Relaxed structures: Au6Ag5In

Films of Au6Ag5In with (001) faces were cut to different thicknesses. Each has the bulk's composition, and bare surfaces. Indices refer to the conventional cell of the ordered crystal (Immm). On the tetragonal axes of the simpler crystal in which Ag and In aren't told apart, (001) is of the type {110}. The in-plane lattice was held at the bulk's, and all atoms relaxed.

Au6Ag5In (Immm), relaxed in PBEsol:
{"group": "Immm", "cell": {"a": 4.133, "b": 8.169, "c": 12.163}, "sites": [["Ag", "2a", 0, 0, 0], ["Ag", "4i", 0, 0, 0.3294], ["Ag", "4j", 0, 0.5, 0.3354], ["Au", "4h", 0, 0.2498, 0.5], ["Au", "8l", 0, 0.2506, 0.1674], ["In", "2d", 0, 0.5, 0]]}

The (001) surface of Au6Ag5In (Immm), 6.1 Å film, relaxed in r2SCAN:
12
Lattice="4.1882 0 0 0 8.2138 0 0 0 17.1494" pbc="T T F"
Ag 0 0 6.426
Ag 0 4.107 6.533
Au 2.094 2.048 6.6
Au 2.094 6.166 6.6
In 2.094 0 8.575
Au 0 2.046 8.575
Ag 2.094 4.107 8.575
Au 0 6.168 8.575
Au 2.094 2.048 10.55
Au 2.094 6.166 10.55
Ag 0 4.107 10.616
Ag 0 0 10.723

The (001) surface of Au6Ag5In (Immm), 6.1 Å film, relaxed in PBEsol:
12
Lattice="4.133 0 0 0 8.1686 0 0 0 17.1494" pbc="T T F"
Ag 0 0 6.478
Au 2.067 2.044 6.618
Ag 0 4.084 6.558
Au 2.067 6.125 6.618
In 2.067 0 8.575
Au 0 2.052 8.575
Ag 2.067 4.084 8.575
Au 0 6.117 8.575
Au 2.067 2.044 10.531
Au 2.067 6.125 10.531
Ag 0 4.084 10.591
Ag 0 0 10.671

The (001) surface of Au6Ag5In (Immm), 12.2 Å film, relaxed in r2SCAN:
24
Lattice="4.1882 0 0 0 8.2138 0 0 0 23.2306" pbc="T T F"
Ag 0 0 6.373
Au 2.094 2.054 6.549
Ag 0 4.107 6.481
Au 2.094 6.16 6.549
In 2.094 0 8.5
Au 0 2.044 8.524
Ag 2.094 4.107 8.527
Au 0 6.17 8.524
Ag 0 0 10.623
Au 2.094 2.043 10.603
Ag 0 4.107 10.55
Au 2.094 6.17 10.603
Au 0 2.063 12.627
Ag 2.094 4.107 12.608
Au 0 6.15 12.627
Ag 2.094 0 12.68
Ag 0 0 14.704
Au 2.094 2.063 14.707
In 0 4.107 14.731
Au 2.094 6.151 14.707
Ag 2.094 0 16.75
Au 0 2.053 16.681
Au 0 6.161 16.681
Ag 2.094 4.107 16.857

The (001) surface of Au6Ag5In (Immm), 12.2 Å film, relaxed in PBEsol:
24
Lattice="4.133 0 0 0 8.1686 0 0 0 23.2306" pbc="T T F"
Ag 0 0 6.468
Au 2.067 2.053 6.616
Ag 0 4.084 6.551
Au 2.067 6.116 6.616
In 2.067 0 8.543
Au 0 2.047 8.568
Ag 2.067 4.084 8.576
Au 0 6.121 8.568
Ag 0 0 10.62
Au 2.067 2.039 10.616
Ag 0 4.084 10.576
Au 2.067 6.13 10.616
Au 0 2.045 12.614
Ag 2.067 4.084 12.611
Au 0 6.123 12.614
Ag 2.067 0 12.655
Ag 0 0 14.654
Au 2.067 2.037 14.663
In 0 4.084 14.688
Au 2.067 6.132 14.663
Au 0 2.032 16.614
Au 0 6.137 16.614
Ag 2.067 0 16.68
Ag 2.067 4.084 16.763

The (001) surface of Au6Ag5In (Immm), 18.2 Å film, relaxed in r2SCAN:
36
Lattice="4.1882 0 0 0 8.2138 0 0 0 29.3117" pbc="T T F"
Ag 0 0 6.278
Ag 0 4.107 6.428
Au 2.094 2.04 6.48
Au 2.094 6.173 6.48
In 2.094 0 8.429
Au 0 2.042 8.47
Ag 2.094 4.107 8.462
Au 0 6.172 8.47
Au 2.094 2.041 10.548
Ag 0 4.107 10.488
Au 2.094 6.173 10.548
Ag 0 0 10.564
Ag 2.094 4.107 12.528
Ag 2.094 0 12.623
Au 0 2.06 12.582
Au 0 6.154 12.582
Ag 0 0 14.656
Au 2.094 2.07 14.656
In 0 4.107 14.656
Au 2.094 6.144 14.656
Ag 2.094 0 16.689
Au 0 2.06 16.73
Au 0 6.154 16.73
Ag 2.094 4.107 16.783
Ag 0 0 18.748
Au 2.094 2.041 18.764
Ag 0 4.107 18.824
Au 2.094 6.173 18.764
Au 0 2.042 20.841
Au 0 6.172 20.841
In 2.094 0 20.883
Ag 2.094 4.107 20.85
Au 2.094 2.04 22.831
Au 2.094 6.173 22.831
Ag 0 4.107 22.884
Ag 0 0 23.033

The (001) surface of Au6Ag5In (Immm), 18.2 Å film, relaxed in PBEsol:
36
Lattice="4.133 0 0 0 8.1686 0 0 0 29.3117" pbc="T T F"
Ag 0 0 6.427
Ag 0 4.084 6.544
Au 2.067 2.043 6.6
Au 2.067 6.126 6.6
In 2.067 0 8.519
Au 0 2.048 8.566
Ag 2.067 4.084 8.559
Au 0 6.121 8.566
Ag 0 0 10.606
Au 2.067 2.033 10.614
Ag 0 4.084 10.563
Au 2.067 6.136 10.614
Ag 2.067 0 12.643
Au 0 2.04 12.616
Ag 2.067 4.084 12.576
Au 0 6.129 12.616
Ag 0 0 14.656
Au 2.067 2.043 14.656
In 0 4.084 14.656
Au 2.067 6.126 14.656
Ag 2.067 0 16.669
Au 0 2.04 16.696
Ag 2.067 4.084 16.735
Au 0 6.129 16.696
Ag 0 0 18.706
Au 2.067 2.033 18.698
Ag 0 4.084 18.749
Au 2.067 6.136 18.698
Au 0 2.048 20.746
Au 0 6.121 20.746
In 2.067 0 20.792
Ag 2.067 4.084 20.752
Au 2.067 2.043 22.712
Au 2.067 6.126 22.712
Ag 0 4.084 22.768
Ag 0 0 22.885
